Relaxed structures: MgGa2O4

Biaxial strain was applied to MgGa2O4 in the (001) plane. Positive strain is tensile. Indices refer to the conventional cell of the ordered crystal (Fd-3m). The atoms and the rest of the lattice relaxed, so that the only stress is the imposed one.

MgGa2O4 (Fd-3m), -2% biaxial strain in the (001) plane, relaxed in PBE (VASP):
{"group": "I4_1/amd", "origin": 2, "cell": {"a": 5.861, "c": 8.659}, "sites": [["Ga", "8c", 0, 0, 0], ["Mg", "4b", 0, 0.25, 0.375], ["O", "16h", 0, 0.018, 0.7638]]}

MgGa2O4 (Fd-3m), -1% biaxial strain in the (001) plane, relaxed in PBE (VASP):
{"group": "I4_1/amd", "origin": 2, "cell": {"a": 5.92, "c": 8.558}, "sites": [["Ga", "8c", 0, 0, 0], ["Mg", "4b", 0, 0.25, 0.375], ["O", "16h", 0, 0.0199, 0.7624]]}

MgGa2O4 (Fd-3m), +1% biaxial strain in the (001) plane, relaxed in PBE (VASP):
{"group": "I4_1/amd", "origin": 2, "cell": {"a": 6.04, "c": 8.354}, "sites": [["Ga", "8c", 0, 0, 0], ["Mg", "4b", 0, 0.25, 0.375], ["O", "16h", 0, 0.0236, 0.7593]]}

MgGa2O4 (Fd-3m), +2% biaxial strain in the (001) plane, relaxed in PBE (VASP):
{"group": "I4_1/amd", "origin": 2, "cell": {"a": 6.1, "c": 8.252}, "sites": [["Ga", "8c", 0, 0, 0], ["Mg", "4b", 0, 0.25, 0.375], ["O", "16h", 0, 0.0253, 0.7577]]}

MgGa2O4 (Fd-3m), +2% biaxial strain in the (001) plane, other dimensions held, relaxed in PBE (VASP):
{"group": "I4_1/amd", "origin": 2, "cell": {"a": 6.1, "c": 8.457}, "sites": [["Ga", "8c", 0, 0, 0], ["Mg", "4b", 0, 0.25, 0.375], ["O", "16h", 0, 0.024, 0.7602]]}
